AgAl3As2Se2 (P-4m2)

The starting structure is a calculated one, made by putting other elements into a structure from the Materials Project or the Crystallography Open Database and relaxing it with the learned potential PET-OMat.

How was it computed?
Structure relaxed by r2SCAN in our DFT code. Relaxed separately: the hybrid HSE06 (our DFT code), PBEsol (our DFT code) and the machine-learned potential SevenNet-l3i5.

Computing times, on virtual CPUs of a shared AMD EPYC server
Method | k-points | One run
r2SCAN (our DFT code) | 6×6×2 | 47 s on 1 CPU
PBEsol (our DFT code) | 6×6×2 | 26 s on 1 CPU
r2SCAN+SOC (our DFT code) | 6×6×2 | 93 s on 1 CPU
rMS-RPBEl (VASP) | 6×6×2 | not given
HSE06 (our DFT code) | 5×5×2 | 62 s on 2 CPUs
N12-SX (VASP) | 5×5×2 | not given
SevenNet-l3i5 | n/a | under 1 s on 1 CPU
One run is the wall time to compute the 8-atom cell from scratch, at fixed geometry with those k-points, plus any analysis of its bands, orbitals and charges, which differs between methods. Semilocal runs correct the energies, forces and stresses of HSE06 (our DFT code) and N12-SX (VASP) for a coarse k-mesh, and a single run's time leaves them out.

The HSE06 k-mesh is coarse, which can put its gap about 0.1 eV off.

What does the calculation predict?
Property | r2SCAN | HSE06 | PBEsol | SevenNet-l3i5
Band gap (eV) | 1.65 | 2.06 | 1.00 | n/a
Formation energy (eV/atom) | −0.668 | −0.680 | −0.487 | −0.538
Volume per atom (Å³) | 23.80 | 23.91 | 23.50 | 24.58
Mean static permittivity | 9.2 | n/a | n/a | n/a
Bulk modulus (GPa) | n/a | n/a | 66 | 56
Harmonic-mean electron mass (m_e) | 0.163 | 0.159 | 0.121 | n/a
Harmonic-mean hole mass (m_e) | 0.42 | 0.39 | 0.30 | n/a
Mean electronic permittivity | 7.06 | n/a | n/a | n/a
Shear modulus (GPa) | n/a | n/a | 26 | 15

In r2SCAN the gap is direct; the valence edge is mainly Se p and As p; the conduction edge is mainly Al s and Se s.

What is known of its stability?
At 0 K, r2SCAN finds no imaginary vibration at the zone centre.

Where are the atoms?
{"space_group": "P-4m2 (No. 115)", "abc_angstrom": [3.991, 3.991, 11.954], "angles": [90, 90, 90], "sites": [["Al", "1d", 0, 0, 0.5], ["Al", "2f", 0.5, 0.5, 0.2622], ["As", "2g", 0, 0.5, 0.3806], ["Se", "2g", 0.5, 0, 0.1464], ["Ag", "1a", 0, 0, 0]]}

Ag has 4 Se at 2.65 Å.